Relaxed structures: Cr4AuGaC2

In Cr4AuGaC2, one C atom in 8 was replaced by B, N or Se. All runs used one cell of 32 atoms, in which the atoms and the lattice relaxed.

Cr4AuGaC2 (P-6m2), relaxed in r2SCAN:
{"group": "P-6m2", "cell": {"a": 2.861, "c": 12.772}, "sites": [["Au", "1a", 0, 0, 0], ["C", "2i", "2/3", "1/3", 0.2575], ["Cr", "2g", 0, 0, 0.3398], ["Cr", "2h", "1/3", "2/3", 0.179], ["Ga", "1d", "1/3", "2/3", 0.5]]}

B substituting for C in Cr4AuGaC2 (P-6m2), 1 in 8, spin-polarized, relaxed in PBEsol:
{"group": "P3m1", "cell": {"a": 5.7, "c": 12.716}, "sites": [["Au", "1c", "2/3", "1/3", 0.9969], ["Au", "3d", 0.1666, 0.3333, 0.0006], ["B", "1a", 0, 0, 0.2547], ["C", "1a", 0, 0, 0.7409], ["C", "3d", 0.0005, 0.5002, 0.258], ["C", "3d", 0.5001, 0.0002, 0.7435], ["Cr", "1b", "1/3", "2/3", 0.1778], ["Cr", "1b", "1/3", "2/3", 0.8224], ["Cr", "1c", "2/3", "1/3", 0.3404], ["Cr", "1c", "2/3", "1/3", 0.6616], ["Cr", "3d", 0.1673, 0.3347, 0.6607], ["Cr", "3d", 0.1696, 0.3393, 0.3405], ["Cr", "3d", 0.3298, 0.1649, 0.8218], ["Cr", "3d", 0.3468, 0.1734, 0.176], ["Ga", "1b", "1/3", "2/3", 0.5009], ["Ga", "3d", 0.3335, 0.1668, 0.5003]]}

Se substituting for C in Cr4AuGaC2 (P-6m2), 1 in 8, spin-polarized, relaxed in r2SCAN (doubtful):
{"group": "P3m1", "cell": {"a": 6.029, "c": 12.796}, "sites": [["Au", "1c", "2/3", "1/3", 0.9899], ["Au", "3d", 0.165, 0.33, 0.9994], ["C", "1a", 0, 0, 0.7456], ["C", "3d", 0.5001, 0.0001, 0.7443], ["C", "3d", 0.5006, 0.0011, 0.2606], ["Cr", "1b", "1/3", "2/3", 0.1679], ["Cr", "1b", "1/3", "2/3", 0.8259], ["Cr", "1c", "2/3", "1/3", 0.3489], ["Cr", "1c", "2/3", "1/3", 0.6618], ["Cr", "3d", 0.1663, 0.3327, 0.6663], ["Cr", "3d", 0.1868, 0.3737, 0.3426], ["Cr", "3d", 0.3352, 0.1676, 0.824], ["Cr", "3d", 0.4041, 0.2021, 0.1681], ["Ga", "1b", "1/3", "2/3", 0.5041], ["Ga", "3d", 0.3197, 0.1598, 0.5], ["Se", "1a", 0, 0, 0.2401]]}

Se substituting for C in Cr4AuGaC2 (P-6m2), 1 in 8, spin-polarized, relaxed in PBEsol:
{"group": "P3m1", "cell": {"a": 5.774, "c": 12.84}, "sites": [["Au", "1c", "2/3", "1/3", 0.984], ["Au", "3d", 0.1672, 0.3345, 0.9992], ["C", "1a", 0, 0, 0.7395], ["C", "3d", 0.0004, 0.5002, 0.2583], ["C", "3d", 0.5002, 0.0005, 0.7451], ["Cr", "1b", "1/3", "2/3", 0.1781], ["Cr", "1b", "1/3", "2/3", 0.8216], ["Cr", "1c", "2/3", "1/3", 0.341], ["Cr", "1c", "2/3", "1/3", 0.6658], ["Cr", "3d", 0.1679, 0.3359, 0.6633], ["Cr", "3d", 0.1903, 0.3806, 0.352], ["Cr", "3d", 0.3254, 0.1627, 0.8203], ["Cr", "3d", 0.4014, 0.2007, 0.1605], ["Ga", "1b", "1/3", "2/3", 0.5124], ["Ga", "3d", 0.3386, 0.1693, 0.5046], ["Se", "1a", 0, 0, 0.2477]]}
